Relaxed structures: ScHf3Pt2

Films of ScHf3Pt2 were cut with (010) or (110) faces. Each has the bulk's composition, and bare surfaces. Indices refer to the conventional cell of the ordered crystal (Pmc21). The in-plane lattice was held at the bulk's, and all atoms relaxed.

ScHf3Pt2 (Pmc21), relaxed in PBEsol:
{"group": "Pmc2_1", "cell": {"a": 4.54, "b": 8.059, "c": 6.491}, "sites": [["Hf", "2a", 0, 0.331, 0.6464], ["Hf", "2b", 0.5, 0.1665, 0.3283], ["Hf", "2b", 0.5, 0.4297, 0.9798], ["Pt", "2a", 0, 0.3424, 0.2392], ["Pt", "2b", 0.5, 0.1603, 0.7355], ["Sc", "2a", 0, 0.0665, 0.9991]]}

The (010) surface of ScHf3Pt2 (Pmc21), 8.1 Å film, relaxed in r2SCAN:
12
Lattice="6.5598 0 0 0 4.5781 0 0 0 19.9251" pbc="T T F"
Hf 3.343 2.289 6.605
Hf 0.861 0 7.276
Pt 4.75 0 7.326
Pt 1.576 2.289 8.546
Hf 5.464 2.289 8.637
Sc 3.214 0 9.43
Sc 6.494 0 10.496
Hf 2.184 2.289 11.288
Pt 4.856 2.289 11.379
Pt 1.471 0 12.6
Hf 4.141 0 12.649
Hf 0.063 2.289 13.32

The (010) surface of ScHf3Pt2 (Pmc21), 8.1 Å film, relaxed in PBEsol:
12
Lattice="6.4909 0 0 0 4.5404 0 0 0 19.9251" pbc="T T F"
Hf 3.283 2.27 6.607
Hf 0.878 0 7.298
Pt 4.684 0 7.31
Pt 1.57 2.27 8.588
Hf 5.4 2.27 8.613
Sc 3.191 0 9.448
Sc 6.437 0 10.477
Hf 2.155 2.27 11.312
Pt 4.816 2.27 11.338
Pt 1.439 0 12.615
Hf 4.124 0 12.627
Hf 0.038 2.27 13.318

The (110) surface of ScHf3Pt2 (Pmc21), 7.9 Å film, relaxed in r2SCAN:
24
Lattice="6.5598 0 0 0 9.2914 0 0 0 20.3849" pbc="T T F"
Sc 0.336 8.919 6.683
Hf 2.777 4.35 6.887
Hf 5.196 2.348 7.482
Hf 4.504 6.896 7.553
Pt 1.35 2.251 7.705
Pt 1.745 6.829 7.798
Hf 2.372 9.266 8.73
Pt 4.946 9.276 8.722
Hf 0.763 4.581 8.936
Pt 4.749 4.582 8.911
Hf 6.454 7.417 10.037
Sc 3.225 2.728 10.072
Sc 6.505 1.75 10.313
Hf 3.174 6.352 10.347
Hf 4.043 9.188 11.449
Pt 1.469 9.186 11.474
Pt 1.666 4.493 11.663
Hf 5.652 4.503 11.655
Pt 5.024 6.939 12.587
Pt 4.63 2.227 12.679
Hf 1.224 6.873 12.832
Hf 1.916 2.129 12.902
Hf 6.057 0.127 13.498
Sc 3.616 4.85 13.702

The (110) surface of ScHf3Pt2 (Pmc21), 7.9 Å film, relaxed in PBEsol:
24
Lattice="6.4909 0 0 0 9.2498 0 0 0 20.3849" pbc="T T F"
Sc 0.328 8.894 6.697
Hf 2.75 4.358 6.935
Hf 5.126 2.348 7.49
Hf 4.469 6.869 7.573
Pt 1.34 2.241 7.726
Pt 1.705 6.816 7.812
Hf 2.346 9.231 8.742
Pt 4.916 9.244 8.696
Pt 4.695 4.557 8.916
Hf 0.765 4.564 8.97
Hf 6.389 7.38 10.036
Sc 3.185 2.709 10.074
Sc 6.431 1.749 10.311
Hf 3.144 6.327 10.349
Hf 4.011 9.143 11.415
Pt 1.449 9.15 11.469
Hf 5.592 4.476 11.643
Pt 1.67 4.463 11.689
Pt 4.95 6.891 12.573
Pt 4.585 2.216 12.659
Hf 1.223 6.838 12.812
Hf 1.881 2.11 12.895
Hf 5.996 0.099 13.45
Sc 3.573 4.813 13.688
